HgCd3Se2Te2 (R3m)

HgCd3Se2Te2 was built from HgZn3Se2Te2 (R3m; itself made from ZnSe by substitution) by replacing Zn by Cd.

VASP relaxed the cell in r2SCAN, with PBE PAW potentials (Se, Cd, Te, Hg), a 450 eV cutoff, Gaussian smearing of 0.02 eV. That geometry also served for the hybrid HSE06 (VASP). A copy was also relaxed with PBEsol (VASP).

Computing times, on virtual CPUs of a shared Intel Xeon server
Method | k-points | One run
r2SCAN (VASP) | 6×6×6 | 4.7 min on 4 CPUs
PBEsol (VASP) | 6×6×6 | 2.6 min on 1 CPU
HSE06 (VASP) | 4×4×4 | 9.8 min on 16 CPUs
One run is the wall time to compute the 8-atom cell from scratch, at fixed geometry with those k-points, plus any analysis of its bands, orbitals and charges, which differs between methods.

Spin-orbit coupling is left out of the properties listed below, though the crystal holds Hg and Te.

{"space_group": "R3m (No. 160, hexagonal axes)", "abc_angstrom": [4.499, 4.499, 43.992], "angles": [90, 90, 120], "sites": [["Cd", "3a", 0, 0, 0.0025], ["Cd", "3a", 0, 0, 0.2474], ["Cd", "3a", 0, 0, 0.7473], ["Se", "3a", 0, 0, 0.5634], ["Se", "3a", 0, 0, 0.063], ["Te", "3a", 0, 0, 0.3121], ["Te", "3a", 0, 0, 0.8119], ["Hg", "3a", 0, 0, 0.5024]]}

Hg has 1 Se at 2.68 and 3 Te at 2.80 Å.

Property | r2SCAN | HSE06 | PBEsol
Band gap (eV) | 0.20 | 0.61 | 0.00
Formation energy (eV/atom) | −0.534 | n/a | −0.381
Volume per atom (Å³) | 32.12 | n/a | 31.31

The r2SCAN gap is so narrow that the bands may be crossed or inverted. AK13 in the program VASP disagrees on the band gap, giving 0.95 eV. mBJ in the program VASP has no result, as it failed a test of convergence.

At 0 K, the machine-learned potential MACE-MPA-0 finds no imaginary vibration in a supercell of 32 atoms.